Computed properties of ZrTiGe2Se8 (Immm)

This crystal was modelled from ZrTiGe2O8 (Immm; itself made from TiO2 by substitution) by replacing O by Se.

Method
The geometry is from PBE (Quantum ESPRESSO, 80 Ry cutoff) under symmetry constraints. Single-point runs followed with SCAN (VASP). Values from the machine-learned potential MACE-MPA-0 follow a separate relaxation.

Computing times, on virtual CPUs of a shared server
Method | k-points | One run
PBE (Quantum ESPRESSO) | 5×5×5 | 4 min on 16 CPUs
SCAN (VASP) | 5×5×5 | not given
MACE-MPA-0 | n/a | under 1 s on 1 CPU
One run is the wall time to compute the 12-atom cell from scratch, at fixed geometry with those k-points, plus any analysis of its bands, orbitals and charges, which differs between methods.

A machine-learned potential finds that this structure, once disturbed, distorts and gains at least 84 meV per atom. The density of states is a broadened average over interpolated bands, and can be 20% or more from the value at the Fermi level itself.

Structure
The crystal is orthorhombic, Immm (No. 71), with a = 7.646 Å, b = 8.690 Å, c = 8.917 Å. Its sites are Se 8m (0.260, 0, 0.304), 4h (1/2, 0.192, 0), 4g (0, 0.197, 0); Ti 2d (0, 1/2, 0); Ge 4e (0.249, 0, 0); Zr 2c (0, 0, 1/2).

Properties
Formation energy (eV/atom): PBE gives −0.507, MACE-MPA-0 gives −0.505
Volume per atom (Å³): PBE gives 24.69, MACE-MPA-0 gives 24.70
Density of states within 0.4 eV of E_F (states/eV per atom): PBE gives 0.45, SCAN gives 0.38

It has no band gap in PBE, and the states at the Fermi level are mainly Se p.

Stability
At 0 K, MACE-MPA-0 finds it unstable, with imaginary vibration at the zone centre (down to 83i cm⁻¹).